Relaxed structures: SiSn

In SiSn, one Si atom in 15 (site 3 of 5) was replaced by P or Bi. All runs used one cell of 30 atoms, in which the atoms and the lattice relaxed.

SiSn (Cm), relaxed in PBEsol:
{"group": "Cm", "cell": {"a": 7.312, "b": 4.224, "c": 17.583, "beta": 97.97}, "sites": [["Si", "2a", 0.1058, 0, 0.3177], ["Si", "2a", 0.2958, 0, 0.8877], ["Si", "2a", 0.3513, 0.5, 0.5539], ["Si", "2a", 0.3961, 0.5, 0.6884], ["Si", "2a", 0.4513, 0, 0.3538], ["Sn", "2a", 0.0012, 0.5, 0.5035], ["Sn", "2a", 0.0565, 0, 0.1691], ["Sn", "2a", 0.1459, 0.5, 0.9379], ["Sn", "2a", 0.1998, 0.5, 0.0992], ["Sn", "2a", 0.2462, 0, 0.7386]]}

P substituting for Si (site 3 of 5) in SiSn (Cm), 1 in 15, relaxed in PBEsol:
30
Lattice="-6.3463 -3.6641 -0.0013 -0.0018 -7.325 -0.0007 2.1182 1.223 17.3204" pbc="T T T"
Sn -4.225 -4.888 1.076
Sn -0.001 -4.876 1.076
Sn -2.123 -1.226 1.069
Si -2.105 -6.113 1.943
Si -4.242 -2.449 1.943
Si -0.002 -2.427 1.943
Sn -2.108 -6.11 4.54
Sn -4.238 -2.447 4.54
Sn -0.001 -2.431 4.54
Si -4.232 -7.325 5.368
Si -2.115 -3.663 5.368
Si 0.001 0.001 5.453
Si -4.232 -7.325 7.693
Si -2.115 -3.663 7.694
P 0 0 7.752
Sn -4.209 -4.896 8.62
Sn 0 -4.858 8.621
Sn -2.138 -1.234 8.621
Si -4.247 -4.873 11.224
Si 0.001 -4.902 11.225
Si -2.098 -1.211 11.225
Si -2.121 -6.099 11.786
Si -4.221 -2.437 11.794
Si 0.002 -2.449 11.787
Sn -2.118 -6.1 14.375
Sn -4.223 -2.438 14.386
Sn 0.003 -2.445 14.376
Sn -4.228 -7.319 15.588
Sn -2.108 -3.663 15.589
Sn 0 0 15.575

Bi substituting for Si (site 3 of 5) in SiSn (Cm), 1 in 15, relaxed in PBEsol:
30
Lattice="-6.4071 -3.6991 -0.0022 -0.0003 -7.3977 -0.0011 2.1402 1.2357 17.4641" pbc="T T T"
Sn -4.28 -4.926 1.041
Sn 0 -4.942 1.042
Sn -2.126 -1.227 1.081
Si -2.147 -6.151 1.904
Si -4.266 -2.463 1.903
Si 0.006 -2.482 1.905
Sn -2.159 -6.147 4.504
Sn -4.25 -2.453 4.503
Sn 0.003 -2.495 4.505
Si -0.001 -0.001 5.222
Si -4.269 -7.399 5.394
Si -2.135 -3.696 5.395
Si -4.27 -7.398 7.741
Si -2.135 -3.697 7.742
Bi 0.001 0.001 7.881
Sn -4.024 -5.075 8.796
Sn 0 -4.646 8.797
Sn -2.38 -1.374 8.799
Si -4.244 -4.945 11.388
Si 0.002 -4.902 11.389
Si -2.155 -1.244 11.39
Si -2.124 -6.168 11.937
Si -4.276 -2.469 11.928
Si 0.004 -2.454 11.938
Sn -2.114 -6.172 14.531
Sn -4.283 -2.473 14.517
Sn 0.004 -2.443 14.532
Sn -4.267 -7.4 15.686
Sn -2.136 -3.694 15.687
Sn 0.01 0.006 15.74
